TmCo9In2 (P63/mmc)

The starting structure is that of Mg2CeCu9 (P63/mmc), with Ce replaced by Tm, Cu replaced by Co, and Mg replaced by In.

VASP relaxed the atoms and the lattice in PBE, with PBE PAW potentials (Co, In_d, Tm_3), a 520 eV cutoff, Gaussian smearing of 0.1 eV and 6×6×2 k-points along the computed cell's own vectors. The spins are collinear and spin–orbit coupling is left out, so no moment has an orbital part. An atom's moment is the part within a sphere round it, so the atoms' moments needn't add up to the cell's. In a test, such moments on V to Ni lay typically 0.2 to 0.4 μB from measured ordered moments.

Computing times, on virtual CPUs of a shared server
Method | k-points | Work | Runs | Total CPU time
PBE (VASP) | 6×6×2 | 1 cell of 24 atoms, relaxed | 2 | 2.8 h
A total includes any relaxation, mostly from another method's geometry, and further runs for band edges, spin states, other properties or references, whose cells and meshes can differ.

The 4f electrons of Tm are frozen in the core, as in Tm³⁺, so no computed moment includes theirs. By Hund's rules the free ion has 7 μB, from spin and orbit together, and a crystal's field can lower that. The PBE formation energy is against the pure elements, each relaxed by the same method, and has no fitted corrections. In a test on known compounds, such values lay typically 0.05 eV per atom from measured enthalpies, and over 0.18 in one case of ten. It doesn't show whether the crystal is stable against other compounds.

The crystal is hexagonal, P63/mmc (No. 194), with a = 4.937 Å, c = 15.686 Å. These and the sites are of the conventional cell, and the computed one has 24 atoms.

Element | Site | Position | Spin moment in PBE, without the 4f electrons of Tm (μB)
Co | 2a | 0, 0, 0 | 1.63
Co | 2b | 0, 0, 1/4 | 1.59
Co | 2c | 1/3, 2/3, 1/4 | 1.57
Co | 12k | 0.1685, 0.3371, 0.1250 | 1.47
In | 4f | 2/3, 1/3, 0.0399 | −0.05
Tm | 2d | 2/3, 1/3, 1/4 | −0.31

Property | Method and value
Net spin moment of the 24-atom cell, without the 4f electrons of Tm | PBE gives 25.98 μB
Formation energy | PBE gives −0.019 eV/atom
Volume | PBE gives 13.79 Å³ per atom

In PBE the state given has parallel spins, and no gap or one of under 0.1 eV. Its spins started with sizes of 2.5 μB on Co. The crystal was relaxed from a start with parallel spins. No other order was tried, so the true one is left open. The relaxation kept the symmetry of the atoms and their starting spins. Any distortions of under 0.02 Å were then averaged out.